Relaxed structures from a DFT study of interstitial Pd in Si3N4 (P63/m)

They can include metastable forms and reference structures, such as a clean host or a free molecule. Learned potentials proposed many of the starting structures, and made any amorphous part.

A periodic cell (N96PdSi72, charge +1, atomic moments summing to 0.9 μB), relaxed in r2SCAN:
169
Lattice="0 13.1731 0 11.4083 6.5866 0 -3.8028 6.5866 -11.6244" pbc="T T T"
N -2.43 8.554 -10.893
N 1.019 11 -10.904
N 3.805 10.975 -10.899
Si 5.395 11.648 -10.889
Si -2.21 11.656 -10.898
Si 2.424 12.015 -10.898
N -2.389 13.379 -10.902
N 5.228 13.377 -10.899
N 1.38 15.141 -10.905
Si -0.205 15.848 -10.9
Si 7.399 15.857 -10.886
N -2.787 17.584 -10.892
N 0.001 17.565 -10.901
N 4.822 17.578 -10.898
N 7.606 17.569 -10.897
Si 1.594 18.241 -10.897
Si -1.381 18.602 -10.885
Si 6.221 18.605 -10.896
N 1.407 19.965 -10.898
N 5.178 21.731 -10.895
Si 3.593 22.431 -10.895
Si 0.21 10.499 -9.451
Si -2.419 14.33 -9.451
Si 2.213 14.691 -9.451
N 3.805 15.366 -9.45
N -1.412 6.379 -9.439
Si -1.59 8.104 -9.438
N 0 8.783 -9.448
N 2.783 8.764 -9.444
N -1.375 11.202 -9.448
N 6.229 11.204 -9.438
N 2.396 12.966 -9.448
Si 5.188 14.33 -9.441
N 6.59 15.349 -9.441
N -1.016 15.35 -9.45
Si 4.013 17.084 -9.444
N 2.428 17.788 -9.446
N 6.195 19.554 -9.445
Si 1.382 20.915 -9.444
Si 6.013 21.278 -9.442
N 7.606 21.954 -9.445
Si 7.812 23.67 -9.436
Si -1.384 5.43 -7.986
N -2.427 8.558 -7.989
Si 3.592 9.262 -7.992
N 1.015 10.997 -7.996
N 3.8 10.98 -7.986
Si -2.212 11.656 -7.998
Si 5.392 11.656 -7.986
Si 2.417 12.017 -7.995
N -2.391 13.381 -7.998
N 5.209 13.381 -7.989
N 1.377 15.143 -7.998
Si -0.207 15.849 -8
Si 7.396 15.847 -7.986
N -0.001 17.565 -7.992
N 4.822 17.583 -7.992
N 7.606 17.564 -7.989
Si 1.592 18.241 -7.994
Si 6.224 18.604 -7.993
N 1.411 19.966 -7.992
N 5.177 21.731 -7.991
N 8.622 24.169 -7.987
Si 0.206 10.49 -6.551
Si 8.986 20.918 -6.552
N -1.414 6.381 -6.535
Si 1.385 7.742 -6.541
Si -1.593 8.104 -6.539
N -0.001 8.778 -6.54
N 2.783 8.769 -6.538
Si 7.811 10.499 -6.537
N -1.373 11.206 -6.544
N 6.226 11.205 -6.531
N 2.377 12.97 -6.537
Si 5.181 14.331 -6.538
Si 2.211 14.698 -6.548
N -1.016 15.349 -6.544
N 6.587 15.346 -6.533
N 3.801 15.371 -6.538
Si 4.013 17.089 -6.541
N 2.427 17.789 -6.541
N 6.198 19.554 -6.539
Si 6.011 21.279 -6.54
N 7.604 21.955 -6.536
N -0.002 4.403 -5.086
Si 1.595 5.069 -5.091
Si -1.389 5.435 -5.085
N 1.419 6.791 -5.088
N 5.173 8.56 -5.085
Si 3.589 9.266 -5.087
N 1.016 10.978 -5.09
N 3.793 10.99 -5.069
N 8.623 10.993 -5.084
Si 5.391 11.659 -5.082
Si 2.403 12.011 -5.1
N 5.193 13.382 -5.081
N 8.983 15.147 -5.085
N 1.376 15.163 -5.091
Si 7.397 15.845 -5.084
Si -0.211 15.87 -5.106
N 4.822 17.588 -5.086
N 7.607 17.562 -5.081
Si 9.192 18.235 -5.101
Si 6.226 18.605 -5.089
N 9.017 19.965 -5.093
Si 8.969 20.934 -3.662
N -1.028 2.211 -3.637
N 2.424 4.608 -3.635
N 6.212 6.382 -3.633
Si 1.393 7.73 -3.635
Si 6.005 8.105 -3.635
N -0.001 8.753 -3.633
N 2.78 8.77 -3.633
N 7.598 8.784 -3.628
Si 0.223 10.445 -3.644
Si 7.814 10.506 -3.632
N 6.232 11.208 -3.632
N 2.285 12.973 -3.615
N 9.983 12.967 -3.632
Si 5.193 14.328 -3.631
Si 2.224 14.741 -3.644
Si 9.807 14.684 -3.633
N 6.59 15.345 -3.63
N 3.812 15.372 -3.632
Si 4.016 17.095 -3.636
N 10.039 17.766 -3.635
Pd 0 13.173 -2.907
Si -0.224 2.729 -2.168
N 0 4.421 -2.179
Si 1.601 5.076 -2.18
Si 6.215 5.432 -2.182
N 1.424 6.793 -2.181
N 5.176 8.552 -2.18
Si 3.594 9.255 -2.18
N 1.027 10.963 -2.175
N 3.811 10.976 -2.184
N 8.628 10.991 -2.179
Si 5.404 11.655 -2.177
Si 2.439 11.999 -2.15
Si 10.015 12.03 -2.177
N 5.196 13.378 -2.179
N 1.369 15.167 -2.177
N 8.984 15.152 -2.177
Si 7.392 15.838 -2.176
N 4.818 17.588 -2.182
N 7.596 17.561 -2.18
Si 9.184 18.192 -2.168
N 9.124 19.96 -2.197
Si 4.011 3.916 -0.728
N 2.425 4.613 -0.728
N 6.215 6.378 -0.732
Si 1.389 7.739 -0.728
Si 9.005 7.749 -0.712
Si 6.017 8.101 -0.73
N 0.002 8.771 -0.726
N 2.786 8.767 -0.728
N 7.616 8.769 -0.743
N 10.392 8.782 -0.722
Si 0.21 10.477 -0.707
Si 7.819 10.494 -0.725
N 6.235 11.2 -0.727
N 2.391 12.969 -0.719
N 9.989 12.969 -0.724
Si 5.182 14.328 -0.723
Si 2.215 14.698 -0.711
Si 9.814 14.691 -0.721
N 6.585 15.345 -0.726
N 3.801 15.371 -0.731
N 10.032 17.771 -0.721

A periodic cell (N48PdSi36, charge -2), relaxed in r2SCAN:
85
Lattice="3.8028 -6.5866 5.8122 -7.6055 0 5.8122 -3.8028 -6.5866 -5.8122" pbc="T T T"
N -2.787 -8.777 -2.192
N -6.163 -6.395 -2.192
N -2.417 -4.652 -2.191
N -1.008 -11.037 -0.739
Si -3.584 -9.278 -0.735
N -5.165 -8.564 -0.75
N -9.001 -6.837 -0.734
N -1.455 -6.824 -0.747
Si -6.213 -5.479 -0.727
Si -1.553 -5.095 -0.734
N -4.816 -4.444 -0.746
N -1.354 -2.023 -0.745
Si -0.194 -10.521 0.704
N -7.607 -8.891 0.724
N -2.762 -8.789 0.718
N 0.007 -8.818 0.714
Si -6.046 -8.204 0.717
Si -8.95 -7.834 0.715
Si -1.344 -7.74 0.723
N -6.199 -6.435 0.715
N -2.429 -4.643 0.713
Si -4.009 -3.939 0.702
N -3.789 -2.221 0.695
Si -2.187 -1.549 0.698
N -4.83 -4.428 2.143
Si -2.391 -12.04 2.173
Si -5.352 -11.632 2.17
N -3.752 -10.992 2.205
N -0.989 -11.031 2.162
Si -3.571 -9.273 2.169
N -5.15 -8.57 2.176
N -9.002 -6.832 2.159
N -1.49 -6.81 2.201
Si -6.232 -5.472 2.171
Si 1.298 -5.458 2.197
Si -9.189 -5.11 2.166
Si -1.632 -5.076 2.194
N -7.604 -4.41 2.154
N -0.053 -4.384 2.227
Si -7.41 -2.688 2.159
Si 0.206 -2.684 2.171
N -1.373 -1.976 2.163
N -3.79 -2.154 3.545
N -6.23 -11.242 3.62
Si -7.833 -10.539 3.592
Si -0.194 -10.53 3.616
N -7.612 -8.824 3.619
N -2.764 -8.811 3.639
N -0.002 -8.811 3.621
Si -6.024 -8.139 3.607
Si 1.6 -8.143 3.63
Si -8.984 -7.768 3.62
Si -1.381 -7.763 3.633
N -6.253 -6.428 3.597
N 1.384 -6.421 3.647
N -2.468 -4.587 3.644
Si -4.067 -3.853 3.604
N -6.626 -2.121 3.58
Si -2.196 -1.529 3.612
Si -5.193 -1.155 3.604
N -5.085 -4.014 4.962
Si -5.401 -11.706 5.078
N -3.803 -11.035 5.08
Si -3.593 -9.325 5.068
N -5.21 -8.666 5.06
N -1.347 -6.8 5.08
Si -6.073 -5.503 5.117
Si 1.38 -5.456 5.08
Si -1.611 -5.059 5.098
N -7.581 -4.449 5.067
N 0.014 -4.409 5.07
Si -7.323 -2.756 5.063
Pd -4.025 -6.553 5.674
Si -4.042 -4.232 6.438
N -6.23 -11.255 6.527
N -2.761 -8.811 6.515
Si -6.009 -8.06 6.532
Si -1.359 -7.757 6.528
N 1.426 -6.405 6.534
N -6.617 -2.165 6.541
N -6.614 -6.421 6.614
N -2.257 -4.409 6.567
N -5.2 -8.601 7.978
N -1.393 -6.782 7.961
N -4.89 -4.451 8.001

A periodic cell (N48PdSi36, charge +1, atomic moments summing to 0.9 μB), relaxed in r2SCAN:
85
Lattice="3.8028 -6.5866 5.8122 -7.6055 0 5.8122 -3.8028 -6.5866 -5.8122" pbc="T T T"
N -2.781 -8.727 -2.192
N -6.175 -6.34 -2.181
N -2.445 -4.576 -2.182
N -1.02 -10.956 -0.739
Si -3.588 -9.248 -0.75
N -5.174 -8.531 -0.737
N -1.415 -6.757 -0.738
N -9.016 -6.749 -0.729
Si -6.216 -5.375 -0.746
Si -1.607 -5.032 -0.74
N -4.836 -4.333 -0.736
N -1.388 -1.934 -0.736
Si -0.216 -10.461 0.716
N -2.74 -8.806 0.702
N -7.617 -8.738 0.723
N 0.014 -8.743 0.716
Si -6.03 -8.093 0.699
Si -9.004 -7.696 0.72
Si -1.368 -7.731 0.692
N -6.117 -6.332 0.736
N -2.477 -4.599 0.733
Si -4.049 -3.81 0.715
N -3.807 -2.117 0.713
Si -2.208 -1.466 0.715
Pd -3.834 -6.543 1.525
Si -2.412 -11.988 2.172
Si -5.407 -11.622 2.177
N -3.81 -10.97 2.178
N -1.026 -10.95 2.171
Si -3.557 -9.281 2.172
N -5.125 -8.47 2.163
N -1.519 -6.756 2.16
N -9.013 -6.747 2.17
Si -6.26 -5.356 2.199
Si 1.387 -5.391 2.176
Si -9.219 -5.024 2.173
Si -1.588 -4.99 2.193
N 0.001 -4.351 2.171
N -7.634 -4.337 2.177
N -4.871 -4.292 2.183
Si 0.207 -2.629 2.17
N -1.385 -1.941 2.168
N -6.225 -11.148 3.628
Si -7.814 -10.458 3.627
Si -0.219 -10.443 3.617
N -2.775 -8.759 3.628
N -7.595 -8.739 3.613
N -0.007 -8.726 3.611
Si -6.012 -8.053 3.636
Si 1.588 -8.06 3.623
Si -8.984 -7.704 3.615
Si -1.399 -7.712 3.639
N -6.212 -6.328 3.633
N 1.397 -6.339 3.623
N -2.441 -4.552 3.634
Si -4.029 -3.84 3.641
N -6.594 -2.134 3.632
N -3.805 -2.135 3.635
Si -2.209 -1.479 3.623
Si -5.196 -1.11 3.631
Si -5.401 -11.614 5.083
N -3.806 -10.948 5.096
Si -3.594 -9.231 5.085
N -5.169 -8.506 5.075
N -1.444 -6.748 5.074
Si -6.241 -5.383 5.092
Si 1.383 -5.393 5.076
Si -1.602 -5.021 5.085
N -4.834 -4.365 5.085
N -0.006 -4.367 5.069
N -7.627 -4.347 5.092
Si -7.407 -2.629 5.079
N -6.238 -11.16 6.531
N -2.788 -8.725 6.533
Si -6.005 -8.061 6.532
Si -1.402 -7.686 6.535
N -6.212 -6.338 6.537
N 1.418 -6.336 6.53
N -2.429 -4.557 6.538
Si -4.022 -3.873 6.536
N -6.594 -2.136 6.53
Si -3.598 -9.208 7.988
N -5.18 -8.507 7.986
N -1.431 -6.752 7.99
N -4.824 -4.368 7.988

A periodic cell (N96PdSi72, charge +1, atomic moments summing to 0.9 μB), relaxed in r2SCAN:
169
Lattice="0 13.1731 0 11.4083 6.5866 0 -3.8028 6.5866 -11.6244" pbc="T T T"
N -2.432 8.549 -10.901
N 1.02 10.994 -10.897
N 3.806 11.006 -10.899
Si -2.2 11.656 -10.896
Si 5.403 11.664 -10.901
Si 2.41 12.029 -10.897
N -2.408 13.379 -10.893
N 5.227 13.38 -10.9
N 1.381 15.156 -10.896
Si -0.213 15.841 -10.897
Si 7.395 15.84 -10.902
N 4.864 17.505 -10.912
N -2.786 17.584 -10.9
N 0 17.564 -10.893
N 7.62 17.559 -10.893
Si 1.584 18.211 -10.919
Si -1.389 18.605 -10.899
Si 6.243 18.574 -10.925
N 1.492 19.973 -10.884
N 5.133 21.697 -10.889
Si 3.561 22.49 -10.903
Pd 3.79 19.759 -10.132
N 2.479 17.832 -9.454
N 6.104 19.546 -9.457
N -1.395 6.382 -9.449
Si -1.604 8.105 -9.446
N -0.016 8.79 -9.448
N 2.745 8.834 -9.433
Si 0.209 10.509 -9.441
N -1.371 11.213 -9.442
N 6.226 11.191 -9.447
N 2.378 12.966 -9.443
Si -2.413 14.329 -9.444
Si 5.195 14.317 -9.445
Si 2.202 14.682 -9.442
N -1.016 15.348 -9.443
N 3.799 15.34 -9.443
N 6.585 15.353 -9.446
Si 4.049 17.028 -9.442
Si 1.356 20.945 -9.417
Si 6.022 21.31 -9.425
N 7.607 21.955 -9.449
Si 7.819 23.678 -9.446
Si -1.375 5.432 -7.995
N -2.432 8.557 -7.994
Si 3.585 9.29 -7.973
N 1.015 10.999 -7.987
N 3.802 10.994 -7.986
Si -2.211 11.659 -7.992
Si 5.397 11.656 -7.989
Si 2.413 12.023 -7.987
N -2.408 13.383 -7.994
N 5.223 13.378 -7.992
N 1.382 15.154 -7.991
Si -0.206 15.848 -7.99
Si 7.394 15.849 -7.992
N 0.015 17.567 -8.005
N 4.831 17.555 -7.988
N 7.602 17.572 -8.003
Si 1.597 18.252 -7.978
Si 6.215 18.592 -7.973
N 1.407 19.976 -7.984
N 5.171 21.746 -7.986
N 8.63 24.171 -7.996
N -1.404 6.38 -6.545
Si 1.379 7.751 -6.523
Si -1.594 8.105 -6.541
N -0.003 8.785 -6.539
N 2.784 8.767 -6.531
Si 0.205 10.503 -6.535
Si 7.817 10.501 -6.541
N -1.379 11.207 -6.541
N 6.232 11.203 -6.541
N 2.388 12.969 -6.537
Si 5.189 14.328 -6.539
Si 2.212 14.692 -6.534
N -1.017 15.35 -6.542
N 3.804 15.364 -6.537
N 6.586 15.355 -6.541
Si 4.013 17.075 -6.53
N 2.436 17.8 -6.537
N 6.179 19.555 -6.539
Si 8.985 20.919 -6.537
Si 6.011 21.284 -6.53
N 7.602 21.958 -6.544
N 0.004 4.392 -5.091
Si 1.594 5.071 -5.08
Si -1.38 5.43 -5.092
N 1.41 6.796 -5.08
N 5.176 8.557 -5.082
Si 3.593 9.264 -5.076
N 1.016 10.998 -5.084
N 3.803 10.979 -5.084
N 8.626 10.996 -5.091
Si 5.395 11.654 -5.089
Si 2.419 12.018 -5.084
N 5.216 13.379 -5.088
N 1.378 15.146 -5.084
N 8.98 15.142 -5.089
Si -0.208 15.847 -5.086
Si 7.396 15.85 -5.089
N 4.82 17.58 -5.083
N 7.603 17.567 -5.089
Si 9.195 18.243 -5.087
Si 6.219 18.604 -5.08
N 9.012 19.968 -5.088
N -1.016 2.175 -3.635
N 2.428 4.618 -3.629
N 6.192 6.381 -3.63
Si 1.38 7.744 -3.626
Si 6.013 8.106 -3.63
N -0.004 8.782 -3.628
N 2.782 8.764 -3.627
N 7.605 8.781 -3.635
Si 0.208 10.499 -3.632
Si 7.815 10.496 -3.642
N 6.232 11.203 -3.637
N 2.396 12.965 -3.631
N 9.998 12.965 -3.638
Si 5.189 14.329 -3.638
Si 2.213 14.69 -3.632
Si 9.815 14.689 -3.638
N 3.805 15.366 -3.629
N 6.588 15.352 -3.635
Si 4.012 17.083 -3.629
N 10.03 17.788 -3.635
Si 8.989 20.915 -3.634
Si -0.206 2.671 -2.183
N 0.002 4.389 -2.178
Si 1.593 5.068 -2.177
Si 6.219 5.431 -2.179
N 1.404 6.793 -2.173
N 5.176 8.557 -2.178
Si 3.592 9.259 -2.177
N 1.017 10.997 -2.177
N 3.807 10.976 -2.174
N 8.624 10.992 -2.188
Si 5.398 11.649 -2.188
Si 2.423 12.014 -2.181
Si 10.028 12.01 -2.194
N 5.228 13.378 -2.179
N 1.379 15.141 -2.178
N 8.973 15.134 -2.181
Si 7.396 15.857 -2.189
N 4.822 17.578 -2.177
N 7.604 17.569 -2.18
Si 9.197 18.241 -2.184
N 9.02 19.963 -2.182
Si 4.014 3.911 -0.726
N 2.432 4.617 -0.724
N 6.184 6.382 -0.726
Si 1.375 7.742 -0.724
Si 8.995 7.737 -0.731
Si 6.011 8.103 -0.729
N -0.014 8.779 -0.715
N 2.779 8.761 -0.722
N 7.605 8.765 -0.733
N 10.393 8.761 -0.731
Si 0.206 10.498 -0.728
Si 7.824 10.469 -0.746
N 6.239 11.19 -0.732
N 2.408 12.964 -0.725
N 9.995 12.958 -0.732
Si 5.193 14.341 -0.744
Si 2.211 14.688 -0.727
Si 9.81 14.682 -0.739
N 3.806 15.361 -0.715
N 6.58 15.374 -0.729
N 10.027 17.779 -0.727

A periodic cell (N48PdSi36), relaxed in r2SCAN:
85
Lattice="3.8028 -6.5866 5.8122 -7.6055 0 5.8122 -3.8028 -6.5866 -5.8122" pbc="T T T"
N -2.794 -8.755 -2.177
N -6.194 -6.377 -2.177
N -2.435 -4.617 -2.176
N -1.062 -10.942 -0.71
Si -3.599 -9.257 -0.724
N -5.184 -8.556 -0.727
N -8.957 -6.782 -0.71
N -1.415 -6.789 -0.725
Si -6.226 -5.429 -0.724
Si -1.599 -5.066 -0.723
N -4.827 -4.407 -0.726
N -1.407 -2.027 -0.711
Si -0.222 -10.486 0.734
N -7.602 -8.776 0.725
N -0.011 -8.772 0.726
N -2.796 -8.75 0.729
Si -6.013 -8.102 0.724
Si -8.981 -7.737 0.735
Si -1.393 -7.735 0.726
N -6.189 -6.378 0.728
N -2.439 -4.622 0.729
Si -4.021 -3.915 0.726
N -3.811 -2.201 0.725
Si -2.222 -1.528 0.734
Si -2.422 -12.019 2.181
Si -5.387 -11.649 2.167
N -3.799 -10.971 2.177
N -1.025 -10.992 2.184
Si -3.597 -9.254 2.181
N -5.185 -8.559 2.178
N -9.018 -6.789 2.187
N -1.413 -6.789 2.18
Si -6.226 -5.432 2.18
Si 1.369 -5.419 2.166
Si -9.208 -5.066 2.183
Si -1.603 -5.065 2.181
N -7.611 -4.399 2.177
N -4.83 -4.405 2.18
N -0.014 -4.383 2.177
Si -7.405 -2.684 2.167
Si 0.207 -2.666 2.181
N -1.382 -1.971 2.185
N -6.22 -11.184 3.632
Si -7.84 -10.501 3.632
Si -0.215 -10.496 3.635
N -7.613 -8.781 3.631
N -2.79 -8.754 3.633
N -0.002 -8.78 3.632
Si -6.023 -8.108 3.627
Si 1.6 -8.118 3.631
Si -8.993 -7.74 3.637
Si -1.382 -7.741 3.629
N -6.197 -6.383 3.631
N 1.385 -6.373 3.63
N -2.439 -4.612 3.633
Si -4.02 -3.904 3.63
N -6.586 -2.194 3.631
N -3.81 -2.19 3.631
Si -2.217 -1.516 3.635
Si -5.184 -1.133 3.633
Si -5.389 -11.647 5.098
N -3.801 -10.968 5.092
Si -3.597 -9.252 5.084
N -5.186 -8.558 5.079
N -1.411 -6.791 5.081
Si -6.224 -5.434 5.082
Si 1.369 -5.421 5.096
Si -1.605 -5.067 5.084
N -7.607 -4.397 5.091
N -4.829 -4.404 5.081
N -0.016 -4.388 5.091
Si -7.403 -2.681 5.097
N -6.246 -11.206 6.539
N -2.791 -8.75 6.538
Si -6.024 -8.11 6.531
Si -1.378 -7.741 6.532
N -6.191 -6.381 6.537
N 1.416 -6.384 6.536
N -2.441 -4.619 6.538
Si -4.02 -3.899 6.531
N -6.593 -2.16 6.538
N -5.209 -8.612 7.974
N -1.352 -6.784 7.974
N -4.863 -4.356 7.973
Pd -3.807 -6.581 9.445

A periodic cell (N48PdSi36, charge +2, net moment 2 μB), relaxed in HSE06:
85
Lattice="3.8028 -6.5866 5.8122 -7.6055 0 5.8122 -3.8028 -6.5866 -5.8122" pbc="T T T"
N -2.764 -8.783 -2.181
N -6.222 -6.391 -2.182
N -2.421 -4.59 -2.181
N -1.017 -10.988 -0.714
Si -3.585 -9.266 -0.728
N -5.172 -8.568 -0.728
N -9.006 -6.801 -0.714
N -1.406 -6.785 -0.728
Si -6.231 -5.44 -0.729
Si -1.593 -5.061 -0.728
N -4.832 -4.415 -0.728
N -1.386 -1.978 -0.714
Si -0.207 -10.494 0.742
N -7.609 -8.797 0.734
N -2.773 -8.763 0.72
N 0.013 -8.781 0.734
Si -6.012 -8.116 0.721
Si -8.982 -7.751 0.743
Si -1.375 -7.737 0.722
N -6.2 -6.392 0.72
N -2.434 -4.609 0.72
Si -4.021 -3.911 0.721
N -3.812 -2.188 0.734
Si -2.22 -1.523 0.742
Si -5.366 -11.608 2.148
Si 1.326 -5.433 2.148
Si -7.368 -2.724 2.148
Si -2.406 -12.022 2.186
N -3.789 -10.978 2.179
N -1.011 -11.006 2.185
Si -3.584 -9.255 2.166
N -5.185 -8.587 2.174
N -9.024 -6.796 2.183
N -1.383 -6.786 2.175
Si -6.222 -5.446 2.167
Si -9.206 -5.081 2.187
Si -1.603 -5.065 2.166
N -7.61 -4.405 2.178
N -4.841 -4.394 2.173
N -0.008 -4.382 2.179
Si 0.205 -2.662 2.188
N -1.373 -1.964 2.184
N -6.291 -11.297 3.623
Si -0.219 -10.508 3.639
N -7.601 -8.772 3.626
N -2.792 -8.758 3.621
N -0.013 -8.786 3.626
Si -6.005 -8.097 3.618
Si -8.989 -7.731 3.638
Si -1.397 -7.742 3.619
N -6.187 -6.381 3.621
N 1.519 -6.39 3.624
N -2.429 -4.627 3.621
Si -4.008 -3.928 3.617
N -3.795 -2.208 3.626
N -6.636 -2.079 3.624
Si -2.2 -1.525 3.638
Si -7.843 -10.453 3.656
Si 1.563 -8.156 3.657
Si -5.128 -1.158 3.657
Si -5.39 -11.668 5.11
N -3.816 -10.983 5.07
Si -3.597 -9.27 5.063
N -5.183 -8.569 5.072
N -1.4 -6.793 5.072
Si -6.229 -5.426 5.062
Si 1.39 -5.423 5.11
Si -1.583 -5.068 5.063
N -7.602 -4.38 5.07
N -4.827 -4.404 5.071
N 0.01 -4.403 5.07
Si -7.408 -2.675 5.11
N -6.226 -11.195 6.545
N -2.785 -8.776 6.519
Si -6.019 -8.096 6.507
Si -1.39 -7.754 6.507
N -6.206 -6.376 6.518
N 1.4 -6.384 6.545
N -2.417 -4.613 6.519
Si -4 -3.916 6.507
N -6.581 -2.187 6.546
N -5.117 -8.467 7.994
N -1.519 -6.787 7.993
N -4.773 -4.512 7.993
Pd -3.803 -6.589 8.714

A periodic cell (N48PdSi36, charge +1, net moment 1 μB), relaxed in HSE06:
85
Lattice="3.8028 -6.5866 5.8122 -7.6055 0 5.8122 -3.8028 -6.5866 -5.8122" pbc="T T T"
N -2.776 -8.769 -2.18
N -6.21 -6.387 -2.183
N -2.427 -4.607 -2.18
N -1.018 -10.981 -0.722
Si -3.585 -9.266 -0.73
N -5.171 -8.566 -0.732
N -9.019 -6.795 -0.723
N -1.416 -6.788 -0.726
Si -6.228 -5.436 -0.728
Si -1.597 -5.067 -0.725
N -4.827 -4.413 -0.73
N -1.381 -1.991 -0.72
Si -0.208 -10.493 0.734
N -7.606 -8.774 0.717
N -2.779 -8.764 0.723
N 0.006 -8.78 0.727
Si -6.009 -8.11 0.718
Si -8.989 -7.741 0.736
Si -1.378 -7.741 0.721
N -6.19 -6.389 0.719
N -2.434 -4.612 0.725
Si -4.02 -3.911 0.722
N -3.812 -2.187 0.733
Si -2.215 -1.524 0.732
Si -2.411 -12.022 2.181
Si -5.383 -11.606 2.167
N -3.793 -10.981 2.173
N -1.014 -11.004 2.18
Si -3.587 -9.259 2.171
N -5.179 -8.57 2.172
N -9.032 -6.794 2.183
N -1.395 -6.791 2.176
Si -6.219 -5.445 2.17
Si 1.361 -5.42 2.153
Si -9.205 -5.076 2.181
Si -1.598 -5.067 2.173
N -7.608 -4.417 2.174
N -4.83 -4.408 2.173
N -0.005 -4.39 2.18
Si -7.375 -2.726 2.166
Si 0.21 -2.67 2.183
N -1.372 -1.968 2.179
N -6.243 -11.184 3.632
Si -7.837 -10.451 3.638
Si -0.216 -10.504 3.634
N -7.603 -8.761 3.631
N -2.789 -8.76 3.625
N -0.01 -8.783 3.632
Si 1.581 -8.158 3.638
Si -6.006 -8.101 3.623
Si -8.992 -7.732 3.635
Si -1.392 -7.742 3.624
N -6.18 -6.383 3.622
N 1.522 -6.392 3.616
N -2.431 -4.622 3.626
Si -4.013 -3.92 3.622
N -6.58 -2.203 3.639
N -3.798 -2.201 3.624
Si -2.204 -1.524 3.631
Si -5.164 -1.171 3.652
Si -5.394 -11.653 5.094
N -3.809 -10.984 5.078
Si -3.596 -9.271 5.071
N -5.177 -8.563 5.077
N -1.407 -6.794 5.081
Si -6.221 -5.436 5.068
Si 1.395 -5.426 5.093
Si -1.588 -5.066 5.072
N -7.605 -4.403 5.087
N -4.822 -4.41 5.078
N 0.009 -4.403 5.072
Si -7.399 -2.697 5.101
N -6.231 -11.201 6.54
N -2.785 -8.783 6.527
Si -6.014 -8.111 6.523
Si -1.395 -7.751 6.524
N -6.192 -6.382 6.527
N 1.408 -6.383 6.536
N -2.421 -4.6 6.525
Si -4.009 -3.894 6.516
N -6.586 -2.181 6.539
N -5.166 -8.58 7.985
N -1.522 -6.785 8.001
N -4.829 -4.388 7.978
Pd -3.803 -6.589 8.715

A periodic cell (N48PdSi36), relaxed in HSE06:
85
Lattice="3.8028 -6.5866 5.8122 -7.6055 0 5.8122 -3.8028 -6.5866 -5.8122" pbc="T T T"
N -2.785 -8.774 -2.18
Pd -3.81 -6.579 -2.175
N -6.218 -6.375 -2.18
N -2.424 -4.599 -2.18
N -1.028 -10.989 -0.734
Si -3.601 -9.265 -0.715
N -5.211 -8.611 -0.708
N -9.018 -6.788 -0.734
N -1.354 -6.783 -0.708
Si -6.236 -5.423 -0.714
Si -1.592 -5.062 -0.715
N -4.866 -4.353 -0.708
N -1.385 -1.971 -0.733
Si -0.222 -10.486 0.718
N -7.616 -8.785 0.725
N -0.001 -8.777 0.725
N -2.792 -8.748 0.728
Si -6.027 -8.113 0.736
Si -8.985 -7.739 0.717
Si -1.378 -7.738 0.737
N -6.193 -6.383 0.728
N -2.445 -4.619 0.728
Si -4.027 -3.898 0.737
N -3.815 -2.186 0.726
Si -2.224 -1.524 0.718
Si -2.433 -12.01 2.167
Si -5.404 -11.648 2.18
N -3.813 -10.973 2.177
N -1.063 -10.942 2.16
Si -3.598 -9.256 2.184
N -5.185 -8.555 2.186
N -8.961 -6.783 2.16
N -1.416 -6.788 2.187
Si -6.229 -5.431 2.183
Si 1.375 -5.431 2.179
Si -9.197 -5.062 2.168
Si -1.602 -5.063 2.183
N -7.608 -4.385 2.177
N -4.83 -4.406 2.187
N -0.006 -4.393 2.177
Si -7.4 -2.669 2.18
Si 0.201 -2.679 2.168
N -1.408 -2.023 2.162
N -6.244 -11.202 3.631
Si -7.825 -10.488 3.627
Si -0.239 -10.5 3.632
N -7.617 -8.774 3.632
N -2.795 -8.754 3.636
N -0.009 -8.782 3.632
Si -6.023 -8.104 3.635
Si 1.58 -8.108 3.628
Si -8.988 -7.716 3.632
Si -1.387 -7.739 3.637
N -6.197 -6.378 3.636
N 1.408 -6.381 3.63
N -2.438 -4.618 3.636
Si -4.02 -3.906 3.637
N -6.593 -2.165 3.63
N -3.805 -2.191 3.631
Si -2.203 -1.532 3.633
Si -5.185 -1.153 3.628
Si -5.407 -11.65 5.082
N -3.816 -10.976 5.091
Si -3.6 -9.259 5.088
N -5.185 -8.555 5.086
N -1.416 -6.787 5.086
Si -6.232 -5.428 5.088
Si 1.379 -5.432 5.082
Si -1.599 -5.062 5.088
N -7.611 -4.381 5.091
N -4.831 -4.407 5.086
N -0.002 -4.394 5.09
Si -7.4 -2.666 5.081
N -6.246 -11.206 6.536
N -2.797 -8.75 6.54
Si -6.017 -8.103 6.537
Si -1.392 -7.734 6.538
N -6.192 -6.378 6.54
N 1.413 -6.382 6.535
N -2.44 -4.622 6.541
Si -4.022 -3.912 6.537
N -6.596 -2.162 6.536
N -5.186 -8.559 7.991
N -1.412 -6.786 7.991
N -4.833 -4.403 7.99
